Tetragonal Sr2FeVO6 from first principles

The starting structure is that of Sr2NiMoO6 (I4/m), with Mo replaced by V, and Ni replaced by Fe.

VASP relaxed the atoms and the lattice in PBE+U, with PBE PAW potentials (O, V_pv, Fe_pv, Sr_sv), a 520 eV cutoff, Gaussian smearing of 0.05 eV, U = 3.25 eV on V d, U = 5.3 eV on Fe d and 5×5×5 k-points along the computed cell's own vectors. r2SCAN was run once at that geometry, with no U, from the same starting spins. The spins are collinear and spin–orbit coupling is left out, so no moment has an orbital part. An atom's moment is the part within a sphere round it, so the atoms' moments needn't add up to the cell's. In a test, such moments on V to Ni lay typically 0.2 to 0.4 μB from measured ordered moments. In a test, a search of spin orders like the one below ended with antiparallel spins for three in four known antiferromagnets, and with parallel ones for seven in eight ferromagnets.

Computing times, on virtual CPUs of a shared Intel Xeon server
Method | k-points | Work | Runs | Total CPU time
PBE+U (VASP) | 5×5×5 | 1 cell of 20 atoms, relaxed | 8 | 5 h
r2SCAN (VASP) | 5×5×5 | 1 cell of 20 atoms, fixed geometry | 1 | 2.1 h
A total includes any relaxation, mostly from another method's geometry, and further runs for band edges, spin states, other properties or references, whose cells and meshes can differ.

The PBE+U formation energy is against the pure elements, each relaxed by the same method but with no U on V or Fe. It includes the fitted corrections of Wang et al. (2021) that the Materials Project uses: −0.687 eV for each O, −1.700 eV for each V and −2.256 eV for each Fe. In a test on known compounds, such values lay typically 0.05 eV per atom from measured enthalpies, and over 0.18 in one case of ten. It doesn't show whether the crystal is stable against other compounds.

The crystal is tetragonal (I4/m). Its 20-atom cell in JSON:
{"lattice_angstrom": [[0.0, 5.5304, 0.0], [-2.7652, 2.7652, 3.9303], [8.2956, -2.7652, 3.9303]], "species": ["O", "O", "O", "O", "O", "O", "O", "O", "O", "O", "O", "O", "V", "V", "Fe", "Fe", "Sr", "Sr", "Sr", "Sr"], "fractional": [[0.8713, 0.386, 0.1287], [0.6287, 0.114, 0.3713], [0.5973, 0.6391, 0.3609], [0.3965, 0.8818, 0.1182], [0.1035, 0.6182, 0.3818], [0.9027, 0.8609, 0.1391], [0.3713, 0.886, 0.6287], [0.1287, 0.614, 0.8713], [0.0973, 0.1391, 0.8609], [0.8965, 0.3818, 0.6182], [0.6035, 0.1182, 0.8818], [0.4027, 0.3609, 0.6391], [0.75, 0.75, 0.25], [0.25, 0.25, 0.75], [0.0, 0.0, 0.0], [0.5, 0.5, 0.5], [0.125, 0.125, 0.375], [0.375, 0.375, 0.125], [0.625, 0.625, 0.875], [0.875, 0.875, 0.625]]}

Spin moments in μB, in the same order of atoms:
PBE+U: 0.06 −0.06 −0.07 0.06 −0.06 0.07 −0.06 0.06 0.07 −0.06 0.06 −0.07 0.00 0.00 4.26 −4.26 0.00 0.00 0.00 0.00
r2SCAN: 0.09 −0.09 −0.09 0.09 −0.09 0.09 −0.09 0.09 0.09 −0.09 0.09 −0.09 0.00 0.00 4.05 −4.05 0.00 0.00 0.00 0.00

Net spin moment of the 20-atom cell: PBE+U gives 0.00 μB, r2SCAN gives 0.00 μB
Formation energy: PBE+U gives −2.675 eV/atom
Volume: PBE+U gives 12.02 Å³ per atom

In PBE+U the state given has antiparallel spins that cancel, and a gap at the computed k-points. Its spins started with sizes of 5 μB on Fe. The cell was doubled to hold this order. The crystal was first relaxed from a start with parallel spins, and two other patterns of signs were then tried at that geometry. The lower lay 29 meV per atom of Fe below the first state, so it was relaxed in its turn and is the one given. The first had parallel spins, with a net moment of 10.00 μB for this cell. An order that wasn't tried may lie lower. The relaxation kept the symmetry of the atoms and their starting spins. Any distortions of under 0.02 Å were then averaged out.